Relaxed structures: MoSi2C3

In MoSi2C3, one Si atom in 16 (site 2 of 4) was replaced by Al or P. All runs used one cell of 48 atoms, in which the atoms and the lattice relaxed.

Al substituting for Si (site 2 of 4) in MoSi2C3 (P3m1), 1 in 16, relaxed in PBE (VASP):
{"group": "P3m1", "cell": {"a": 6.24, "c": 16.087}, "sites": [["Al", "1a", 0, 0, 0.3451], ["C", "1a", 0, 0, 0.4702], ["C", "1a", 0, 0, 0.7817], ["C", "1b", "1/3", "2/3", 0.3102], ["C", "1b", "1/3", "2/3", 0.9361], ["C", "1c", "2/3", "1/3", 0.1297], ["C", "1c", "2/3", "1/3", 0.6244], ["C", "3d", 0.1671, 0.3342, 0.6248], ["C", "3d", 0.1704, 0.3408, 0.1213], ["C", "3d", 0.3403, 0.1702, 0.937], ["C", "3d", 0.3507, 0.1754, 0.3053], ["C", "3d", 0.5001, 0.0002, 0.4667], ["C", "3d", 0.5001, 0.0003, 0.7814], ["Mo", "1b", "1/3", "2/3", 0.1802], ["Mo", "1c", "2/3", "1/3", 0.0042], ["Mo", "3d", 0.1661, 0.3323, 0.9993], ["Mo", "3d", 0.3251, 0.1626, 0.1788], ["Si", "1a", 0, 0, 0.6623], ["Si", "1b", "1/3", "2/3", 0.8187], ["Si", "1c", "2/3", "1/3", 0.5051], ["Si", "3d", 0.0002, 0.5001, 0.6625], ["Si", "3d", 0.1659, 0.3319, 0.5053], ["Si", "3d", 0.3338, 0.1669, 0.8194], ["Si", "3d", 0.5001, 0.0002, 0.3475]]}

P substituting for Si (site 2 of 4) in MoSi2C3 (P3m1), 1 in 16, relaxed in PBE (VASP):
{"group": "P3m1", "cell": {"a": 6.195, "c": 16.143}, "sites": [["C", "1a", 0, 0, 0.4644], ["C", "1a", 0, 0, 0.7801], ["C", "1b", "1/3", "2/3", 0.3107], ["C", "1b", "1/3", "2/3", 0.9363], ["C", "1c", "2/3", "1/3", 0.1164], ["C", "1c", "2/3", "1/3", 0.6242], ["C", "3d", 0, 0.5, 0.4672], ["C", "3d", 0.0005, 0.5002, 0.7804], ["C", "3d", 0.1638, 0.3276, 0.1224], ["C", "3d", 0.1662, 0.3324, 0.6237], ["C", "3d", 0.3234, 0.1617, 0.3135], ["C", "3d", 0.3292, 0.1646, 0.9347], ["Mo", "1b", "1/3", "2/3", 0.1769], ["Mo", "1c", "2/3", "1/3", 0.9965], ["Mo", "3d", 0.1667, 0.3334, 0.0012], ["Mo", "3d", 0.3396, 0.1698, 0.1789], ["P", "1a", 0, 0, 0.3495], ["Si", "1a", 0, 0, 0.6626], ["Si", "1b", "1/3", "2/3", 0.8195], ["Si", "1c", "2/3", "1/3", 0.506], ["Si", "3d", 0.004, 0.502, 0.3485], ["Si", "3d", 0.1678, 0.3356, 0.5057], ["Si", "3d", 0.3332, 0.1666, 0.8187], ["Si", "3d", 0.5001, 0.0001, 0.6625]]}
